Monoclinic BaCaO4 from first principles

This crystal was derived from SrCaO4 (C2/m) by replacing Sr by Ba.

Structure relaxed by HSE06 in our DFT code. Also run on that structure: the hybrid HISS+SOC (our DFT code). Relaxed separately: r2SCAN (our DFT code) and the machine-learned potential MACE-MPA-0.

Computing times, on virtual CPUs of a shared AMD EPYC server
Method | k-points | One run
HSE06 (our DFT code) | 7×7×5 | 66 s on 2 CPUs
HSE06 (VASP) | 4×4×3 | not given
r2SCAN (our DFT code) | 7×7×5 | 52 s on 1 CPU
r2SCAN+D3(BJ) (VASP) | 7×7×5 | not given
MVS (VASP) | 7×7×5 | not given
HISS+SOC (our DFT code) | 4×4×3 | 1.8 min on 2 CPUs
MACE-MPA-0 | n/a | under 1 s on 1 CPU
One run is the wall time to compute the 6-atom cell from scratch, at fixed geometry with those k-points, plus any analysis of its bands, orbitals and charges, which differs between methods. Semilocal runs correct the energies, forces and stresses of HSE06 (VASP) for a coarse k-mesh, and a single run's time leaves them out.

HISS is a doubly range-separated hybrid on PBE, with exact exchange only at middle range.

The crystal is monoclinic (C2/m). Its primitive cell in POSCAR format:
BaCaO4
1.0
3.1324 -2.5459 -0.009
3.1324 2.5459 -0.009
-0.3235 0 5.6085
O Ca Ba
4 1 1
Direct
0.1164 0.1164 0.502
0.8836 0.8836 0.498
0.4285 0.4285 0.0965
0.5715 0.5715 0.9035
0.5 0.5 0.5
0 0 0

Ca has 8 O at 2.28 to 2.65 Å.

Property | HSE06 | r2SCAN | HISS+SOC | MACE-MPA-0
Band gap (eV) | 4.52 | 3.00 | 5.54 | n/a
Formation energy (eV/atom) | −1.875 | −2.041 | n/a | −2.003
Volume per atom (Å³) | 14.91 | 14.90 | n/a | 15.61
Highest TO phonon at Γ (cm⁻¹) | n/a | n/a | n/a | 903

In HSE06 the gap is indirect; the valence edge is mainly O p.

At 0 K, PBEsol in our DFT code finds it unstable, with imaginary vibration at the zone centre (down to 199i cm⁻¹).